Crystal record: Hf2ZrRu3Fe3Si3 (Imm2)

This crystal was modelled from ZrRuFeSn (F-43m) by replacing Sn by Si, then replacing 66.7% of the Zr by Hf in an ordered pattern.

How was it computed?
We optimised the atoms and lattice with plane-wave HSE06 in our DFT code, keeping the symmetry. For comparison we relaxed it with r2SCAN (our DFT code) and the machine-learned potential MACE-MPA-0.

Computing times, on virtual CPUs of a shared Intel Xeon server
Method | k-points | One run
HSE06 (our DFT code) | 4×4×4 | 2.8 min on 2 CPUs
r2SCAN (our DFT code) | 6×6×6 | 2.5 min on 1 CPU
r2SCAN+rVV10 (our DFT code) | 6×6×6 | 1.7 min on 1 CPU
TM (VASP) | 6×6×6 | not given
MACE-MPA-0 | n/a | under 1 s on 1 CPU
One run is the wall time to compute the 12-atom cell from scratch, at fixed geometry with those k-points, plus any analysis of its bands, orbitals and charges, which differs between methods. Semilocal runs correct the energies, forces and stresses of HSE06 (our DFT code) for a coarse k-mesh, and a single run's time leaves them out.

The properties listed below are for a state with no moment on Fe. The HSE06 k-mesh is coarse, which can put its gap about 0.05 eV off.

What does the calculation predict?
Property | HSE06 | r2SCAN | MACE-MPA-0
Band gap (eV) | 1.59 | 0.59 | n/a
Formation energy (eV/atom) | −0.537 | −0.533 | −0.552
Volume per atom (Å³) | 13.66 | 13.71 | 13.96
Bulk modulus (GPa) | n/a | n/a | 204
Harmonic-mean hole mass (m_e) | n/a | 0.26 | n/a
Shear modulus (GPa) | n/a | n/a | 91

In HSE06 the gap is nearly direct in this ordered cell.

What is known of its stability?
At 0 K, HSE06 finds no imaginary vibration at the zone centre.

Where are the atoms?
The crystal is orthorhombic (Imm2). Its primitive cell in fractional coordinates:
a, b, c = 4.26, 6.025, 7.377 Å; α, β, γ = 114.1°, 106.78°, 90°
Fe 0.4996 0.7501 0.9993
Fe 0.8337 0.0842 0.6674
Fe 0.1667 0.4156 0.3333
Hf 0 0 0.0001
Hf 0.3333 0.3333 0.6666
Zr 0.6667 0.6666 0.3333
Ru 0.1667 0.9172 0.3333
Ru 0.4998 0.2495 0.9995
Ru 0.8336 0.5833 0.6672
Si 0.3339 0.834 0.6679
Si 0.6667 0.1665 0.3333
Si 0.9994 0.4995 0.9988